Relaxed structures: LiFe6Ge4

Films of LiFe6Ge4 with (0001) faces were cut to different thicknesses. Each has the bulk's composition, and bare surfaces. The in-plane lattice was held at the bulk's, and all atoms relaxed.

The (0001) surface of LiFe6Ge4 (R-3m), 19.1 Å film, spin-polarized, relaxed in PBEsol (Quantum ESPRESSO):
33
Lattice="4.959 0 0 -2.4795 4.2946 0 0 0 30.6216" pbc="T T F"
Ge 0 2.863 6.373
Fe 1.248 0.721 7.007
Fe 3.711 0.721 7.007
Fe 2.48 2.853 7.007
Ge 0 0 8.948
Li 0 2.863 8.88
Ge 2.48 1.432 8.985
Fe 1.206 0.696 10.966
Fe 3.753 0.696 10.966
Fe 2.48 2.903 10.966
Ge 0 2.863 11.347
Ge 2.48 1.432 12.9
Fe 0 1.394 13.305
Fe -1.272 3.598 13.305
Fe 1.272 3.598 13.305
Ge 0 0 15.341
Li 2.48 1.432 15.311
Ge 0 2.863 15.281
Fe 0 1.469 17.316
Fe -1.207 3.56 17.316
Fe 1.207 3.56 17.316
Ge 2.48 1.432 17.722
Ge 0 0 19.275
Fe -1.206 2.167 19.656
Fe 1.206 2.167 19.656
Fe 0 4.255 19.656
Ge 2.48 1.432 21.637
Li 0 0 21.741
Ge 0 2.863 21.673
Fe 2.48 0.01 23.614
Fe 1.248 2.142 23.614
Fe 3.711 2.142 23.614
Ge 0 0 24.248
